Relaxed structures: Zr4AlPb

Films of Zr4AlPb with (11-20) faces were cut to different thicknesses. Each has the bulk's composition, and bare surfaces. The in-plane lattice was held at the bulk's, and all atoms relaxed.

The (11-20) surface of Zr4AlPb (P-6m2), 5.0 Å film, relaxed in PBEsol (Quantum ESPRESSO):
12
Lattice="5.8857 0 0 0 8.629 0 0 0 15.4921" pbc="T T F"
Pb 2.943 1.206 5.979
Zr 0 1.628 6.424
Zr 2.943 4.216 6.597
Al 0 4.487 6.67
Zr 1.449 7.175 6.768
Zr 4.436 7.175 6.768
Zr 1.449 2.861 8.724
Zr 4.436 2.861 8.724
Al 0 0.172 8.822
Zr 2.943 8.531 8.895
Zr 0 5.942 9.068
Pb 2.943 5.52 9.514

The (11-20) surface of Zr4AlPb (P-6m2), 7.5 Å film, relaxed in PBEsol (Quantum ESPRESSO):
18
Lattice="5.8857 0 0 0 8.629 0 0 0 17.9842" pbc="T T F"
Pb 2.943 1.263 6.042
Al 0 4.421 6.534
Zr 0 1.512 6.645
Zr 2.943 4.196 6.572
Zr 1.456 7.214 6.652
Zr 4.43 7.214 6.652
Zr 2.943 0.152 8.992
Zr 1.442 2.877 8.992
Zr 4.444 2.877 8.992
Zr 0 5.738 8.992
Pb 2.943 5.767 8.992
Al 0 8.61 8.992
Zr 0 1.512 11.339
Zr 1.456 7.214 11.333
Zr 4.43 7.214 11.333
Zr 2.943 4.196 11.413
Al 0 4.421 11.451
Pb 2.943 1.263 11.942

The (11-20) surface of Zr4AlPb (P-6m2), 10.0 Å film, relaxed in PBEsol (Quantum ESPRESSO):
24
Lattice="5.8857 0 0 0 8.629 0 0 0 20.4764" pbc="T T F"
Pb 2.943 1.251 5.974
Zr 0 1.5 6.587
Zr 2.943 4.212 6.578
Al 0 4.412 6.646
Zr 1.435 7.179 6.642
Zr 4.451 7.179 6.642
Zr 2.943 0.073 8.85
Zr 1.432 2.894 8.902
Zr 4.453 2.894 8.902
Al 0 0 8.961
Zr 0 5.786 9.074
Pb 2.943 5.764 9.065
Pb 2.943 1.45 11.411
Zr 0 1.472 11.402
Al 0 4.315 11.515
Zr 2.943 4.388 11.626
Zr 1.432 7.209 11.575
Zr 4.453 7.209 11.575
Al 0 0.097 13.83
Zr 1.435 2.864 13.834
Zr 4.451 2.864 13.834
Zr 0 5.814 13.889
Zr 2.943 8.526 13.899
Pb 2.943 5.566 14.503
